Relaxed structures: AlBP2

The B and Al atoms of AlBP2 were arranged in different patterns on the sites that they share. All patterns used one cell of 16 atoms with 8 of these sites, and the atoms and the lattice relaxed.

AlBP2 (P1), P1 order, relaxed in PBEsol (VASP):
16
Lattice="-3.4415 0.0001 5.8163 3.6012 0.0057 5.9103 3.5262 6.1195 0.05" pbc="T T T"
P 1.752 0.832 2.334
P 3.708 4.195 2.386
Al 1.782 3.067 2.987
B 3.594 6.063 3.111
P 3.607 5.959 5.108
P 2.032 3.147 5.278
Al -1.751 1.009 5.8
Al 1.891 0.972 5.948
Al 0.066 4.101 5.892
B 3.604 4.136 5.901
P 3.517 4.177 7.991
P 1.907 1.017 8.29
B 3.61 6.086 8.731
B 1.875 3.148 8.833
P 3.671 6.073 10.694
P 1.751 3.185 10.891

AlBP2 (P1), Cm order, relaxed in PBEsol (VASP):
16
Lattice="-3.7055 0.1358 5.8778 3.4285 0.0235 5.7148 3.4696 6.0102 -0.0003" pbc="T T T"
P 1.509 1.132 2.342
P 3.244 4.137 2.342
B -0.101 0.059 2.971
B 1.633 3.064 2.971
P 1.743 3 5.033
P 3.478 6.005 5.032
B 1.684 1.03 5.707
B 3.419 4.036 5.707
Al -1.9 1.096 5.93
Al -0.165 4.101 5.93
P 1.755 0.99 7.752
P 3.49 3.995 7.752
Al -0.206 0.119 8.612
Al 1.529 3.124 8.611
P -0.425 0.244 10.895
P 1.31 3.249 10.895

AlBP2 (Pmn21), relaxed in PBEsol (VASP):
{"group": "Pmn2_1", "cell": {"a": 3.45, "b": 6.331, "c": 5.687}, "sites": [["Al", "2a", 0, 0.5803, 0.4965], ["B", "2a", 0, 0.9388, 0.9986], ["P", "2a", 0, 0.642, 0.8977], ["P", "2a", 0, 0.9346, 0.3572]]}
